Relaxed structures: SrAgIn2

In SrAgIn2, every Sr atom was replaced by Ca, Ba or La. Each began in the structure of SrAgIn2, and the atoms and the lattice relaxed within its symmetry.

SrAgIn2 (R3m), relaxed in PBEsol (our DFT code):
{"group": "R3m", "cell": {"a": 4.733, "c": 17.109}, "sites": [["Ag", "3a", 0, 0, 0.1922], ["In", "3a", 0, 0, 0.5439], ["In", "3a", 0, 0, 0.7884], ["Sr", "3a", 0, 0, 0.0001]]}

SrAgIn2 (R3m), relaxed in optB88-vdW (VASP):
{"group": "R3m", "cell": {"a": 4.822, "c": 17.117}, "sites": [["Ag", "3a", 0, 0, 0.8048], ["In", "3a", 0, 0, 0.2152], ["In", "3a", 0, 0, 0.4552], ["Sr", "3a", 0, 0, 0.0003]]}

SrAgIn2 (R3m), relaxed in MS0 (VASP):
{"group": "R3m", "cell": {"a": 4.744, "c": 17.483}, "sites": [["Ag", "3a", 0, 0, 0.1912], ["In", "3a", 0, 0, 0.5425], ["In", "3a", 0, 0, 0.7906], ["Sr", "3a", 0, 0, 0.0003]]}

SrAgIn2 (R3m), relaxed in r2SCAN+SOC (our DFT code):
{"group": "R3m", "cell": {"a": 4.757, "c": 17.55}, "sites": [["Ag", "3a", 0, 0, 0.8095], ["In", "3a", 0, 0, 0.2101], ["In", "3a", 0, 0, 0.4563], ["Sr", "3a", 0, 0, 0.9995]]}

SrAgIn2 (R3m), relaxed in HSE06 (our DFT code):
{"group": "R3m", "cell": {"a": 4.803, "c": 17.472}, "sites": [["Ag", "3a", 0, 0, 0.1929], ["In", "3a", 0, 0, 0.5415], ["In", "3a", 0, 0, 0.7897], ["Sr", "3a", 0, 0, 0.0006]]}

SrAgIn2 (R3m), relaxed in WC (SIESTA):
{"group": "R3m", "cell": {"a": 4.748, "c": 17.047}, "sites": [["Ag", "3a", 0, 0, 0.8072], ["In", "3a", 0, 0, 0.2132], ["In", "3a", 0, 0, 0.4549], ["Sr", "3a", 0, 0, 0]]}

CaAgIn2 (R3m), relaxed in PBEsol (our DFT code):
{"group": "R3m", "cell": {"a": 4.698, "c": 15.982}, "sites": [["Ag", "3a", 0, 0, 0.1924], ["Ca", "3a", 0, 0, 0.9978], ["In", "3a", 0, 0, 0.5516], ["In", "3a", 0, 0, 0.7828]]}

CaAgIn2 (R3m), relaxed in optB88-vdW (VASP):
{"group": "R3m", "cell": {"a": 4.792, "c": 15.892}, "sites": [["Ag", "3a", 0, 0, 0.805], ["Ca", "3a", 0, 0, 0.0029], ["In", "3a", 0, 0, 0.2209], ["In", "3a", 0, 0, 0.4466]]}

CaAgIn2 (R3m), relaxed in MS0 (VASP):
{"group": "R3m", "cell": {"a": 4.698, "c": 16.404}, "sites": [["Ag", "3a", 0, 0, 0.1902], ["Ca", "3a", 0, 0, 0.9981], ["In", "3a", 0, 0, 0.5508], ["In", "3a", 0, 0, 0.7855]]}

CaAgIn2 (R3m), relaxed in r2SCAN+SOC (our DFT code):
{"group": "R3m", "cell": {"a": 4.713, "c": 16.449}, "sites": [["Ag", "3a", 0, 0, 0.8101], ["Ca", "3a", 0, 0, 0.0017], ["In", "3a", 0, 0, 0.215], ["In", "3a", 0, 0, 0.4485]]}

CaAgIn2 (R3m), relaxed in HSE06 (our DFT code):
{"group": "R3m", "cell": {"a": 4.761, "c": 16.394}, "sites": [["Ag", "3a", 0, 0, 0.8073], ["Ca", "3a", 0, 0, 0.0016], ["In", "3a", 0, 0, 0.2154], ["In", "3a", 0, 0, 0.4511]]}

CaAgIn2 (R3m), relaxed in WC (SIESTA):
{"group": "R3m", "cell": {"a": 4.73, "c": 15.753}, "sites": [["Ag", "3a", 0, 0, 0.8055], ["Ca", "3a", 0, 0, 0.0025], ["In", "3a", 0, 0, 0.2193], ["In", "3a", 0, 0, 0.4481]]}

BaAgIn2 (R3m), relaxed in PBEsol (our DFT code):
{"group": "R3m", "cell": {"a": 4.754, "c": 18.329}, "sites": [["Ag", "3a", 0, 0, 0.1893], ["Ba", "3a", 0, 0, 0.002], ["In", "3a", 0, 0, 0.541], ["In", "3a", 0, 0, 0.7922]]}

BaAgIn2 (R3m), relaxed in optB88-vdW (VASP):
{"group": "R3m", "cell": {"a": 4.835, "c": 18.495}, "sites": [["Ag", "3a", 0, 0, 0.1914], ["Ba", "3a", 0, 0, 0.0017], ["In", "3a", 0, 0, 0.5424], ["In", "3a", 0, 0, 0.7892]]}

BaAgIn2 (R3m), relaxed in MS0 (VASP):
{"group": "R3m", "cell": {"a": 4.767, "c": 18.714}, "sites": [["Ag", "3a", 0, 0, 0.1883], ["Ba", "3a", 0, 0, 0.0024], ["In", "3a", 0, 0, 0.54], ["In", "3a", 0, 0, 0.7939]]}

BaAgIn2 (R3m), relaxed in r2SCAN+SOC (our DFT code):
{"group": "R3m", "cell": {"a": 4.79, "c": 18.801}, "sites": [["Ag", "3a", 0, 0, 0.1881], ["Ba", "3a", 0, 0, 0.0024], ["In", "3a", 0, 0, 0.5404], ["In", "3a", 0, 0, 0.7936]]}

BaAgIn2 (R3m), relaxed in HSE06 (our DFT code):
{"group": "R3m", "cell": {"a": 4.833, "c": 18.698}, "sites": [["Ag", "3a", 0, 0, 0.1899], ["Ba", "3a", 0, 0, 0.0024], ["In", "3a", 0, 0, 0.5388], ["In", "3a", 0, 0, 0.7935]]}

BaAgIn2 (R3m), relaxed in WC (SIESTA):
{"group": "R3m", "cell": {"a": 4.779, "c": 18.083}, "sites": [["Ag", "3a", 0, 0, 0.8091], ["Ba", "3a", 0, 0, 0.9983], ["In", "3a", 0, 0, 0.2092], ["In", "3a", 0, 0, 0.4588]]}

LaAgIn2 (started in R3m), relaxed in PBEsol (our DFT code):
{"group": "F-43m", "cell": {"a": 7.285}, "sites": [["Ag", "4d", 0.25, 0.25, 0.75], ["In", "4a", 0, 0, 0], ["In", "4c", 0.25, 0.25, 0.25], ["La", "4b", 0, 0, 0.5]]}

LaAgIn2 (R3m), relaxed in optB88-vdW (VASP):
{"group": "R3m", "cell": {"a": 5.245, "c": 12.848}, "sites": [["Ag", "3a", 0, 0, 0.2562], ["In", "3a", 0, 0, 0.5063], ["In", "3a", 0, 0, 0.7562], ["La", "3a", 0, 0, 0.0059]]}

LaAgIn2 (R3m), relaxed in MS0 (VASP):
{"group": "R3m", "cell": {"a": 5.187, "c": 12.697}, "sites": [["Ag", "3a", 0, 0, 0.256], ["In", "3a", 0, 0, 0.5063], ["In", "3a", 0, 0, 0.7562], ["La", "3a", 0, 0, 0.0062]]}

LaAgIn2 (started in R3m), relaxed in r2SCAN+SOC (our DFT code):
{"group": "F-43m", "cell": {"a": 7.378}, "sites": [["Ag", "4d", 0.25, 0.25, 0.75], ["In", "4a", 0, 0, 0], ["In", "4c", 0.25, 0.25, 0.25], ["La", "4b", 0, 0, 0.5]]}

LaAgIn2 (R3m), relaxed in HSE06 (our DFT code):
{"group": "R3m", "cell": {"a": 5.231, "c": 12.815}, "sites": [["Ag", "3a", 0, 0, 0.7439], ["In", "3a", 0, 0, 0.2438], ["In", "3a", 0, 0, 0.4939], ["La", "3a", 0, 0, 0.9938]]}

LaAgIn2 (R3m), relaxed in WC (SIESTA):
{"group": "R3m", "cell": {"a": 5.163, "c": 12.641}, "sites": [["Ag", "3a", 0, 0, 0.2562], ["In", "3a", 0, 0, 0.5061], ["In", "3a", 0, 0, 0.7561], ["La", "3a", 0, 0, 0.0062]]}

LaAgIn2 (R3m), held on the lattice of SrAgIn2, relaxed in r2SCAN (our DFT code):
{"group": "R3m", "cell": {"a": 4.765, "c": 17.513}, "sites": [["Ag", "3a", 0, 0, 0.7973], ["In", "3a", 0, 0, 0.2158], ["In", "3a", 0, 0, 0.4618], ["La", "3a", 0, 0, 0.0005]]}

LaAgIn2 (R3m), held on the lattice of SrAgIn2, relaxed in PBEsol (our DFT code):
{"group": "R3m", "cell": {"a": 4.733, "c": 17.109}, "sites": [["Ag", "3a", 0, 0, 0.7973], ["In", "3a", 0, 0, 0.2171], ["In", "3a", 0, 0, 0.4602], ["La", "3a", 0, 0, 0.0009]]}

LaAgIn2 (R3m), held on the lattice of SrAgIn2, relaxed in optB88-vdW (VASP):
{"group": "R3m", "cell": {"a": 4.822, "c": 17.118}, "sites": [["Ag", "3a", 0, 0, 0.2147], ["In", "3a", 0, 0, 0.5321], ["In", "3a", 0, 0, 0.779], ["La", "3a", 0, 0, 0.9988]]}

LaAgIn2 (R3m), held on the lattice of SrAgIn2, relaxed in MS0 (VASP):
{"group": "R3m", "cell": {"a": 4.745, "c": 17.48}, "sites": [["Ag", "3a", 0, 0, 0.2011], ["In", "3a", 0, 0, 0.5399], ["In", "3a", 0, 0, 0.7844], ["La", "3a", 0, 0, 0.9991]]}

LaAgIn2 (R3m), held on the lattice of SrAgIn2, relaxed in r2SCAN+SOC (our DFT code):
{"group": "R3m", "cell": {"a": 4.757, "c": 17.55}, "sites": [["Ag", "3a", 0, 0, 0.202], ["In", "3a", 0, 0, 0.5387], ["In", "3a", 0, 0, 0.7844], ["La", "3a", 0, 0, 0.9994]]}

LaAgIn2 (R3m), held on the lattice of SrAgIn2, relaxed in HSE06 (our DFT code):
{"group": "R3m", "cell": {"a": 4.803, "c": 17.473}, "sites": [["Ag", "3a", 0, 0, 0.7956], ["In", "3a", 0, 0, 0.2162], ["In", "3a", 0, 0, 0.4632], ["La", "3a", 0, 0, 0.0004]]}

LaAgIn2 (R3m), held on the lattice of SrAgIn2, relaxed in WC (SIESTA):
{"group": "R3m", "cell": {"a": 4.748, "c": 17.047}, "sites": [["Ag", "3a", 0, 0, 0.2048], ["In", "3a", 0, 0, 0.5388], ["In", "3a", 0, 0, 0.7819], ["La", "3a", 0, 0, 0.9991]]}
